Relaxed structures: AsS

In AsS, one S atom in 16 (site 1 of 2) was replaced by N or Cl. All runs used one cell of 32 atoms, in which the atoms and the lattice relaxed.

AsS (P212121), relaxed in HSE06+D3(BJ) (our DFT code):
{"group": "P2_12_12_1", "cell": {"a": 5.41, "b": 8.081, "c": 9.252}, "sites": [["As", "4a", 0.1437, 0.7987, 0.7926], ["As", "4a", 0.2289, 0.7959, 0.2708], ["S", "4a", 0.2059, 0.4033, 0.6091], ["S", "4a", 0.2314, 0.9854, 0.6182]]}

AsS (P212121), relaxed in LDA (CP2K):
{"group": "P2_12_12_1", "cell": {"a": 5.332, "b": 7.651, "c": 9.06}, "sites": [["As", "4a", 0.1302, 0.7748, 0.7853], ["As", "4a", 0.1866, 0.8067, 0.2575], ["S", "4a", 0.2054, 0.4115, 0.6022], ["S", "4a", 0.2387, 0.963, 0.5996]]}

Cl substituting for S (site 1 of 2) in AsS (P212121), 1 in 16, relaxed in r2SCAN+D3(BJ) (our DFT code):
32
Lattice="-5.5767 8.4286 0.1001 -5.2871 -8.2321 -0.1313 -5.4124 0.2261 9.8573" pbc="T T T"
As -9.999 1.908 0.798
S -6.597 -3.598 1.04
S -1.287 1.062 1.019
S -6.466 0.997 1.22
S -6.767 4.425 1.461
As -4.543 1.843 2.087
As -6.02 -5.445 2.229
As -9.527 -1.406 2.303
As -3.863 -1.448 2.339
As -6.179 -2.154 2.759
As -6.794 2.562 2.783
As -6.358 5.833 3.196
S -4.068 0.345 3.727
Cl -9.55 0.377 3.686
S -9.579 -3.062 3.761
S -4.382 -3.074 3.799
S -12.484 -0.647 5.847
S -7.029 4.097 6.072
S -7.051 -0.621 6.258
S -6.838 -4.039 6.477
As -9.097 -1.327 6.919
As -9.128 6.868 6.918
As -8.847 -6.527 7.28
As -12.214 -2.328 7.315
As -10.104 1.932 7.369
As -7.376 2.587 7.699
As -6.994 -2.215 7.826
As -12.364 2.911 8.283
S -14.509 -0.002 8.618
S -9.713 0.063 8.615
S -9.93 -5.025 8.662
S -9.187 3.441 8.753

Cl substituting for S (site 1 of 2) in AsS (P212121), 1 in 16, relaxed in rVV10 (our DFT code):
32
Lattice="-5.6808 8.3963 0.1264 -5.3714 -8.1916 -0.1185 -5.5411 0.2399 9.6682" pbc="T T T"
As -10.287 1.891 0.923
S -6.821 -3.497 1
S -1.44 1.042 1.049
S -6.625 1.001 1.149
S -6.978 4.512 1.349
As -4.727 1.968 2.093
As -6.284 -5.36 2.278
As -3.899 -1.389 2.33
As -9.603 -1.334 2.325
As -6.301 -2.009 2.72
As -7.087 2.614 2.709
As -6.484 5.936 3.111
S -4.164 0.448 3.744
S -9.801 -3.044 3.765
S -4.519 -3.038 3.803
Cl -9.721 0.494 3.776
S -12.721 -0.597 5.737
S -7.124 4.021 5.86
S -7.127 -0.565 6.036
S -6.945 -4.125 6.159
As -9.148 -1.385 6.804
As -9.209 6.683 6.911
As -9.029 -6.588 7.147
As -12.241 -2.337 7.163
As -10.318 1.856 7.24
As -6.919 -2.263 7.551
As -7.532 2.54 7.558
As -12.606 2.886 8.141
S -10.157 -5.01 8.497
S -14.767 -0.082 8.627
S -9.836 -0.015 8.551
S -9.391 3.464 8.585

Cl substituting for S (site 1 of 2) in AsS (P212121), 1 in 16, relaxed in HSE06+D3(BJ) (our DFT code):
32
Lattice="-5.4745 8.1892 0.108 -5.1703 -7.9853 -0.1303 -5.3105 0.2344 9.5443" pbc="T T T"
As -9.81 1.892 0.809
S -6.538 -3.444 0.98
S -1.3 0.999 0.975
S -6.334 0.944 1.149
S -6.663 4.337 1.356
As -4.461 1.864 2.035
As -5.965 -5.257 2.197
As -3.735 -1.399 2.244
As -9.282 -1.309 2.239
As -6.052 -2.006 2.676
As -6.724 2.504 2.7
As -6.246 5.728 3.089
Cl -9.374 0.444 3.643
S -9.386 -2.974 3.678
S -4.295 -3.018 3.692
S -3.957 0.365 3.653
S -12.237 -0.561 5.669
S -6.849 3.953 5.848
S -6.875 -0.545 6.002
S -6.69 -3.951 6.171
As -8.872 -1.312 6.716
As -8.93 6.564 6.755
As -8.714 -6.389 7.001
As -11.858 -2.249 7.103
As -9.939 1.873 7.121
As -6.743 -2.157 7.541
As -7.239 2.507 7.518
As -12.161 2.809 8.026
S -9.75 -4.829 8.344
S -14.272 -0.037 8.423
S -9.495 0.056 8.408
S -9.064 3.422 8.484
